Computed properties of CeZnS3 (C2/m)

This crystal was modelled from CeZnO3 (C2/m; itself made from Al2O3 by substitution) by replacing O by S.

Method
PBEsol: plane-wave DFT (VASP), gave the structure
HSE03: hybrid DFT (VASP), at the PBEsol geometry
MACE-MPA-0: machine-learned potential, relaxed for itself

Computing times, on virtual CPUs of a shared server
Method | k-points | One run
PBEsol (VASP) | 5×3×5 | 5.1 min on 2 CPUs
r2SCAN+D4 (VASP) | 5×3×5 | 5.3 min on 8 CPUs
HSE03 (VASP) | 3×2×3 | 8.6 min on 8 CPUs
MACE-MPA-0 | n/a | under 1 s on 1 CPU
One run is the wall time to compute the 10-atom cell from scratch, at fixed geometry with those k-points, plus any analysis of its bands, orbitals and charges, which differs between methods.

The HSE03 k-mesh misses a band edge, which was reached by a step of 0.14 eV along the PBEsol bands. The formation energy's elemental references include the S8 molecule.

Properties
Band gap (eV): PBEsol gives 0.78, HSE03 gives 1.57
Formation energy (eV/atom): PBEsol gives −1.275, MACE-MPA-0 gives −1.292
Volume per atom (Å³): PBEsol gives 22.96, MACE-MPA-0 gives 24.36
Bulk modulus (GPa): MACE-MPA-0 gives 48

In PBEsol the gap is nearly direct; the valence edge is mainly S p and Ce f; the conduction edge is mainly Ce f. Local-orbital PBE in the program CP2K disagrees on the band gap, giving 0.13 eV. PBEsol in the program GPAW has no result, as it didn't converge within the allowed steps.

Stability
At 0 K, PBEsol finds no imaginary vibration at the zone centre.

Structure
The crystal is monoclinic (C2/m). Its primitive cell in extended XYZ format, in Å:
10
Lattice="-4.0814 0 0 0 -0.6493 6.8548 2.0407 8.1899 0.1782" pbc="T T T"
S -2.041 5.486 5.84
S 0 2.054 1.193
S -2.041 0.032 5.075
S 0 7.509 1.958
S 0 2.854 4.502
S -2.041 4.686 2.531
Zn -2.041 6.617 1.197
Zn 0 0.924 5.836
Ce -2.041 1.9 2.922
Ce 0 5.64 4.111